Relaxed structures: YLuTa2O8

In YLuTa2O8, one Ta atom in 4 (site 2 of 2) was replaced by Ti or Hf. All runs used one cell of 24 atoms, in which the atoms and the lattice relaxed.

Ti substituting for Ta (site 2 of 2) in YLuTa2O8 (P2), 1 in 4, spin-polarized, relaxed in r2SCAN (VASP):
24
Lattice="4.7247 5.0702 0 0.5549 -5.0397 5.4044 0.5549 -5.0397 -5.4044" pbc="T T T"
Lu 5.278 0.038 -4.134
Ta 2.907 -2.514 -3.762
O 1.652 -3.639 -2.38
O 4.178 -1.326 -2.389
Ta 0.832 -7.56 -1.622
Ti 0.277 -2.52 -1.584
Y 3.195 -5.025 -1.287
Y 2.64 0.015 -1.283
O 1.501 -6.297 -0.413
O 4.889 -3.752 -0.413
O 0.936 -1.272 -0.423
O 4.343 1.303 -0.423
O 4.165 -6.283 0.432
O 2.225 -3.766 0.432
O 3.611 -1.242 0.426
O 1.668 1.273 0.426
Lu 0.557 -5.048 1.27
Ta 2.928 -2.495 1.642
O 2.116 -6.32 2.343
O 4.273 -3.729 2.343
O 1.526 -1.3 2.38
O 3.754 1.33 2.38
O 1.657 -3.684 3.016
O 4.182 -1.37 3.024

Ti substituting for Ta (site 2 of 2) in YLuTa2O8 (P2), 1 in 4, spin-polarized, relaxed in PBEsol (VASP):
24
Lattice="4.6897 5.0403 0 0.5644 -5.0228 5.3666 0.5644 -5.0228 -5.3666" pbc="T T T"
Lu 0.563 -5.015 -4.104
Ta 2.896 -2.509 -3.733
O 1.652 -3.637 -2.374
O 4.162 -1.326 -2.381
Ta 0.847 -7.534 -1.615
Ti 0.282 -2.511 -1.574
Y 3.191 -5.014 -1.279
Y 2.627 0.009 -1.276
O 1.508 -6.274 -0.395
O 4.875 -3.754 -0.395
O 0.93 -1.267 -0.412
O 4.324 1.285 -0.412
O 4.154 -6.26 0.417
O 2.229 -3.768 0.417
O 3.595 -1.242 0.406
O 1.659 1.26 0.406
Lu 0.566 -5.031 1.263
Ta 2.923 -2.497 1.634
O 2.121 -6.295 2.341
O 4.262 -3.733 2.341
O 1.522 -1.299 2.373
O 3.732 1.317 2.373
O 1.657 -3.68 2.985
O 4.167 -1.368 2.992

Hf substituting for Ta (site 2 of 2) in YLuTa2O8 (P2), 1 in 4, spin-polarized, relaxed in r2SCAN (VASP):
24
Lattice="4.7326 5.1363 0 0.5483 -5.0987 5.4045 0.5483 -5.0987 -5.4045" pbc="T T T"
Lu 0.566 -5.077 -4.115
Ta 2.925 -2.535 -3.779
O 1.683 -3.766 -2.439
O 4.188 -1.324 -2.391
Ta 0.822 -7.648 -1.616
Hf 0.274 -2.549 -1.613
Y 3.189 -5.08 -1.295
Y 2.64 0.019 -1.286
O 1.494 -6.371 -0.407
O 4.884 -3.789 -0.407
O 0.983 -1.208 -0.333
O 4.298 1.246 -0.333
O 4.199 -6.376 0.405
O 2.179 -3.783 0.405
O 3.605 -1.299 0.394
O 1.676 1.337 0.394
Lu 5.263 0.016 1.29
Ta 2.904 -2.526 1.626
O 2.109 -6.432 2.376
O 4.269 -3.728 2.376
O 1.513 -1.352 2.385
O 3.768 1.39 2.385
O 1.641 -3.737 3.014
O 4.146 -1.295 2.965

Hf substituting for Ta (site 2 of 2) in YLuTa2O8 (P2), 1 in 4, spin-polarized, relaxed in PBEsol (VASP):
24
Lattice="4.7046 5.1128 0 0.5509 -5.0807 5.3658 0.5509 -5.0807 -5.3658" pbc="T T T"
Lu 0.571 -5.061 -4.09
Ta 2.913 -2.526 -3.753
O 1.675 -3.757 -2.434
O 4.176 -1.317 -2.389
Ta 0.826 -7.621 -1.604
Hf 0.275 -2.54 -1.587
Y 3.179 -5.065 -1.289
Y 2.628 0.016 -1.274
O 1.496 -6.346 -0.387
O 4.861 -3.783 -0.387
O 0.991 -1.205 -0.312
O 4.265 1.238 -0.312
O 4.183 -6.349 0.384
O 2.175 -3.78 0.384
O 3.598 -1.301 0.37
O 1.657 1.333 0.37
Lu 5.235 0.012 1.276
Ta 2.893 -2.522 1.613
O 2.112 -6.405 2.369
O 4.245 -3.725 2.369
O 1.515 -1.344 2.387
O 3.741 1.376 2.387
O 4.132 -1.291 2.932
O 1.63 -3.732 2.977
